Relaxed structures: NbWS4

One point defect at a time was put into NbWS4: S vacancy (next to 3 W); H interstitial. The perfect cell has 24 atoms. Its lattice was held, and the atoms relaxed.

A neutral S vacancy (next to 3 W) in NbWS4 (P-6m2), 24-atom cell, relaxed in PBE+D3(BJ) (VASP):
{"group": "P3m1", "cell": {"a": 6.45, "c": 11.996}, "sites": [["Nb", "1a", 0, 0, 0.5011], ["Nb", "3d", 0.0005, 0.5003, 0.5003], ["S", "1a", 0, 0, 0.1278], ["S", "1b", "1/3", "2/3", 0.3676], ["S", "1b", "1/3", "2/3", 0.6336], ["S", "3d", 0.0024, 0.5012, 0.8711], ["S", "3d", 0.333, 0.1665, 0.3681], ["S", "3d", 0.3338, 0.1669, 0.6334], ["S", "3d", 0.5033, 0.0065, 0.1276], ["W", "1b", "1/3", "2/3", 0.0001], ["W", "3d", 0.3268, 0.1634, 0.9991]]}

A neutral H interstitial in NbWS4 (P-6m2), 24-atom cell, relaxed in PBE+D3(BJ) (VASP):
{"group": "P-6m2", "cell": {"a": 6.45, "c": 11.996}, "sites": [["H", "1a", 0, 0, 0], ["Nb", "1c", "1/3", "2/3", 0], ["Nb", "3j", 0.3293, 0.1646, 0], ["S", "2h", "1/3", "2/3", 0.3711], ["S", "2i", "2/3", "1/3", 0.1314], ["S", "6n", 0.1693, 0.3385, 0.1344], ["S", "6n", 0.3333, 0.1666, 0.371], ["W", "1f", "2/3", "1/3", 0.5], ["W", "3k", 0.1667, 0.3333, 0.5]]}
